Relaxed structures: Y3HfO

Superlattices of Y3HfO and Y3TiO were built with (110) interfaces. Each has n planes of Hf and then n of Ti, and n was varied. Indices refer to the conventional cell of the ordered crystal (Pm-3m). Each stands free: its atoms and lattice relaxed, so the two kinds of layer share one in-plane lattice. The two pure crystals are given unstrained, in the same structure.

Y3HfO (Pm-3m), relaxed in PBEsol (VASP):
{"group": "Pm-3m", "cell": {"a": 4.754}, "sites": [["Hf", "1a", 0, 0, 0], ["O", "1b", 0.5, 0.5, 0.5], ["Y", "3c", 0, 0.5, 0.5]]}

Y3TiO (Pm-3m), spin-polarized, relaxed in PBEsol (VASP):
{"group": "Pm-3m", "cell": {"a": 4.713}, "sites": [["O", "1b", 0.5, 0.5, 0.5], ["Ti", "1a", 0, 0, 0], ["Y", "3c", 0, 0.5, 0.5]]}
